Relaxed structures: TiMo4

In TiMo4, every Mo atom was replaced by Nb or W. Each began in the structure of TiMo4, and the atoms and the lattice relaxed within its symmetry.

TiMo4 (I4/m), relaxed in r2SCAN (our DFT code):
{"group": "I4/m", "cell": {"a": 7.048, "c": 3.142}, "sites": [["Mo", "8h", 0.1027, 0.6965, 0], ["Ti", "2b", 0, 0, 0.5]]}

TiMo4 (I4/m), relaxed in PBEsol (our DFT code):
{"group": "I4/m", "cell": {"a": 6.996, "c": 3.12}, "sites": [["Mo", "8h", 0.1022, 0.6972, 0], ["Ti", "2b", 0, 0, 0.5]]}

TiMo4 (I4/m), relaxed in LDA (SIESTA):
{"group": "I4/m", "cell": {"a": 6.964, "c": 3.108}, "sites": [["Mo", "8h", 0.102, 0.6976, 0], ["Ti", "2b", 0, 0, 0.5]]}

TiNb4 (I4/m), relaxed in PBEsol (our DFT code):
{"group": "I4/m", "cell": {"a": 7.272, "c": 3.271}, "sites": [["Nb", "8h", 0.1056, 0.6962, 0], ["Ti", "2b", 0, 0, 0.5]]}

TiNb4 (I4/m), relaxed in LDA (SIESTA):
{"group": "I4/m", "cell": {"a": 7.224, "c": 3.253}, "sites": [["Nb", "8h", 0.1054, 0.6966, 0], ["Ti", "2b", 0, 0, 0.5]]}

TiW4 (I4/m), relaxed in LDA (SIESTA):
{"group": "I4/m", "cell": {"a": 7.002, "c": 3.117}, "sites": [["Ti", "2b", 0, 0, 0.5], ["W", "8h", 0.1021, 0.6981, 0]]}

TiNb4 (I4/m), held on the lattice of TiMo4, relaxed in r2SCAN (our DFT code):
{"group": "I4/m", "cell": {"a": 7.048, "c": 3.143}, "sites": [["Nb", "8h", 0.105, 0.6977, 0], ["Ti", "2b", 0, 0, 0.5]]}

TiNb4 (I4/m), held on the lattice of TiMo4, relaxed in PBEsol (our DFT code):
{"group": "I4/m", "cell": {"a": 6.996, "c": 3.12}, "sites": [["Nb", "8h", 0.1038, 0.6985, 0], ["Ti", "2b", 0, 0, 0.5]]}

TiNb4 (I4/m), held on the lattice of TiMo4, relaxed in LDA (SIESTA):
{"group": "I4/m", "cell": {"a": 6.964, "c": 3.108}, "sites": [["Nb", "8h", 0.1035, 0.6987, 0], ["Ti", "2b", 0, 0, 0.5]]}
